Relaxed structures: NbTaRuCo5

Hydrostatic pressure was applied to NbTaRuCo5. The atoms and the lattice relaxed at each pressure.

NbTaRuCo5 (Pmm2), relaxed in r2SCAN (VASP):
{"group": "Pmm2", "cell": {"a": 3.644, "b": 3.661, "c": 7.314}, "sites": [["Co", "1b", 0, 0.5, 0.2499], ["Co", "1b", 0, 0.5, 0.7502], ["Co", "1c", 0.5, 0, 0.25], ["Co", "1d", 0.5, 0.5, 0.0078], ["Co", "1d", 0.5, 0.5, 0.492], ["Nb", "1a", 0, 0, 0.494], ["Ru", "1c", 0.5, 0, 0.7496], ["Ta", "1a", 0, 0, 0.0064]]}

NbTaRuCo5 (Pmm2), at 2.5 GPa, relaxed in r2SCAN (VASP):
{"group": "Pmm2", "cell": {"a": 3.633, "b": 3.649, "c": 7.293}, "sites": [["Co", "1b", 0, 0.5, 0.25], ["Co", "1b", 0, 0.5, 0.7501], ["Co", "1c", 0.5, 0, 0.2501], ["Co", "1d", 0.5, 0.5, 0.0078], ["Co", "1d", 0.5, 0.5, 0.492], ["Nb", "1a", 0, 0, 0.4939], ["Ru", "1c", 0.5, 0, 0.7496], ["Ta", "1a", 0, 0, 0.0065]]}

NbTaRuCo5 (Pmm2), at 2.5 GPa, relaxed in PBEsol (VASP):
{"group": "Pmm2", "cell": {"a": 3.622, "b": 3.623, "c": 7.261}, "sites": [["Co", "1b", 0, 0.5, 0.7497], ["Co", "1c", 0.5, 0, 0.2501], ["Co", "1c", 0.5, 0, 0.7498], ["Co", "1d", 0.5, 0.5, 0.5077], ["Co", "1d", 0.5, 0.5, 0.9925], ["Nb", "1a", 0, 0, 0.5064], ["Ru", "1b", 0, 0.5, 0.2506], ["Ta", "1a", 0, 0, 0.9932]]}

NbTaRuCo5 (Pmm2), at 5 GPa, relaxed in r2SCAN (VASP):
{"group": "Pmm2", "cell": {"a": 3.622, "b": 3.638, "c": 7.272}, "sites": [["Co", "1b", 0, 0.5, 0.25], ["Co", "1b", 0, 0.5, 0.7501], ["Co", "1c", 0.5, 0, 0.2501], ["Co", "1d", 0.5, 0.5, 0.0079], ["Co", "1d", 0.5, 0.5, 0.4919], ["Nb", "1a", 0, 0, 0.4938], ["Ru", "1c", 0.5, 0, 0.7495], ["Ta", "1a", 0, 0, 0.0066]]}

NbTaRuCo5 (Pmm2), at 5 GPa, relaxed in PBEsol (VASP):
{"group": "Pmm2", "cell": {"a": 3.612, "b": 3.612, "c": 7.241}, "sites": [["Co", "1b", 0, 0.5, 0.7497], ["Co", "1c", 0.5, 0, 0.2501], ["Co", "1c", 0.5, 0, 0.7498], ["Co", "1d", 0.5, 0.5, 0.5078], ["Co", "1d", 0.5, 0.5, 0.9924], ["Nb", "1a", 0, 0, 0.5065], ["Ru", "1b", 0, 0.5, 0.2506], ["Ta", "1a", 0, 0, 0.9931]]}

NbTaRuCo5 (Pmm2), at 7.5 GPa, relaxed in r2SCAN (VASP):
{"group": "Pmm2", "cell": {"a": 3.612, "b": 3.627, "c": 7.253}, "sites": [["Co", "1b", 0, 0.5, 0.2501], ["Co", "1b", 0, 0.5, 0.7501], ["Co", "1c", 0.5, 0, 0.2502], ["Co", "1d", 0.5, 0.5, 0.008], ["Co", "1d", 0.5, 0.5, 0.4918], ["Nb", "1a", 0, 0, 0.4937], ["Ru", "1c", 0.5, 0, 0.7495], ["Ta", "1a", 0, 0, 0.0067]]}

NbTaRuCo5 (Pmm2), at 7.5 GPa, relaxed in PBEsol (VASP):
{"group": "Pmm2", "cell": {"a": 3.601, "b": 3.602, "c": 7.221}, "sites": [["Co", "1b", 0, 0.5, 0.7497], ["Co", "1c", 0.5, 0, 0.2502], ["Co", "1c", 0.5, 0, 0.7497], ["Co", "1d", 0.5, 0.5, 0.5079], ["Co", "1d", 0.5, 0.5, 0.9923], ["Nb", "1a", 0, 0, 0.5066], ["Ru", "1b", 0, 0.5, 0.2506], ["Ta", "1a", 0, 0, 0.9931]]}
